Computed properties of Cu4Cd2Sn2Te7S (Cm)

This crystal was modelled from Cu2CdSnTe4 (I-42m) by replacing 12.5% of the Te by S in an ordered pattern.

The geometry is from PBEsol (VASP, 500 eV cutoff) under symmetry constraints. Single-point runs followed with the hybrid HSE06 (our DFT code). Values from the machine-learned potential PET-OMAD-S follow a separate relaxation.

Computing times, on virtual CPUs of a shared Intel Xeon (Granite Rapids) server
Method | k-points | One run
PBEsol (VASP) | 4×4×3 | not given
HSE06 (our DFT code) | 2×2×2 | 9 min on 2 CPUs
PET-OMAD-S | n/a | under 1 s on 1 CPU
One run is the wall time to compute the 16-atom cell from scratch, at fixed geometry with those k-points, plus any analysis of its bands, orbitals and charges, which differs between methods.

Spin-orbit coupling is left out of the properties listed below, though the crystal holds Te. The formation energy's elemental references include the S8 molecule.

The crystal is monoclinic (Cm). Its primitive cell in fractional coordinates:
a, b, c = 7.427, 7.427, 8.665 Å; α, β, γ = 89.73°, 90.27°, 108.74°
Cu 0.0417 0.5119 0.7521
Cu 0.494 0.0058 0.2524
Cu 0.9942 0.506 0.2524
Cu 0.4881 0.9583 0.7521
Cd 0.9978 0.0022 0.9956
Cd 0.4918 0.5082 0.516
Sn 0.4942 0.5058 0.9837
Sn 0.9994 0.0006 0.4981
S 0.3633 0.6367 0.755
Te 0.8549 0.1451 0.2473
Te 0.3553 0.6447 0.2465
Te 0.8527 0.1473 0.7438
Te 0.3933 0.1069 0.9941
Te 0.8932 0.6069 0.5084
Te 0.8931 0.6067 0.9941
Te 0.3931 0.1068 0.5084

At 0 K, PET-OMAD-S finds no imaginary vibration at the zone centre. Its PBEsol energy of mixing from Cu2CdSnTe4 and Cu2CdSnS4 in the I-42m structure is +13 meV/atom.

Property | PBEsol | HSE06 | PET-OMAD-S
Band gap (eV) | 0.00 | 0.42 | n/a
Formation energy (eV/atom) | −0.188 | n/a | −0.181
Volume per atom (Å³) | 28.28 | n/a | 28.32
Bulk modulus (GPa) | n/a | n/a | 50

It has no band gap in PBEsol.